Monoclinic YbNi2O4 from first principles

This crystal was derived from YbFe2O4 (R-3m) by replacing Fe by Ni.

Method
We optimised the atoms and lattice with plane-wave r2SCAN in VASP, keeping the symmetry. For comparison we relaxed it with PBEsol (VASP) and the machine-learned potential PET-OMat-S.

Computing times, on virtual CPUs of a shared AMD EPYC server
Method | k-points | One run
r2SCAN (VASP) | 9×5×4 | 3.9 min on 12 CPUs
PBEsol (VASP) | 9×5×4 | 2.3 min on 4 CPUs
HSE06 (VASP) | 5×3×2 | 16 min on 16 CPUs
PET-OMat-S | n/a | under 1 s on 1 CPU
One run is the wall time to compute the 14-atom cell from scratch, at fixed geometry with those k-points, plus any analysis of its bands, orbitals and charges, which differs between methods.

To within 0.02 Å, the relaxed crystal has the higher symmetry R-3m. In a test of crystals so near a higher symmetry, about one in twenty had stopped over 1 meV per atom short of its minimum. The properties listed below are for a state with no moment on Ni. r2SCAN: The 4f electrons are frozen in the core as in Yb2+, so there are no 4f levels or moments. PBEsol: The 4f electrons are frozen in the core as in Yb2+, so there are no 4f levels or moments. r2SCAN (VASP): With the Yb_2 pseudopotential, volumes can be far from those in all-electron runs with the same functional: YbO's is 5% smaller and YbF2's over 10% smaller, while YbS's is 4% larger. PBEsol (VASP): With the Yb_2 pseudopotential, volumes can be far from those in all-electron runs with the same functional: YbO's is 5% smaller and YbF2's over 10% smaller, while YbS's is 4% larger. The density of states is a broadened average over interpolated bands, and can be 20% or more from the value at the Fermi level itself.

Structure
The crystal is monoclinic (C2/m). Its 14-atom cell in POSCAR format:
YbNi2O4
1.0
1.6875 2.9229 0
-5.0444 2.9124 0.0005
-1.6832 0.9718 7.9206
O Ni Yb
8 4 2
Direct
0 0.869 0.392
0 0.131 0.608
0 0.7147 0.8544
0 0.2853 0.1456
0.5 0.369 0.392
0.5 0.631 0.608
0.5 0.2147 0.8544
0.5 0.7853 0.1456
0 0.7885 0.6339
0 0.2115 0.3661
0.5 0.2885 0.6339
0.5 0.7115 0.3661
0 0 0
0.5 0.5 0

Properties
Method | Formation energy (eV/atom) | Volume per atom (Å³) | Bulk modulus (GPa) | Density of states within 0.4 eV of E_F (states/eV per atom)
r2SCAN | −1.683 | 11.12 | n/a | 0.70
PBEsol | −1.538 | 11.07 | n/a | 0.84
PET-OMat-S | n/a | 12.07 | 147 | n/a

It has no band gap in r2SCAN, and the states at the Fermi level are mainly Ni d and O p.

Stability
At 0 K, PET-OMat-S finds a vibration that is very soft or unstable.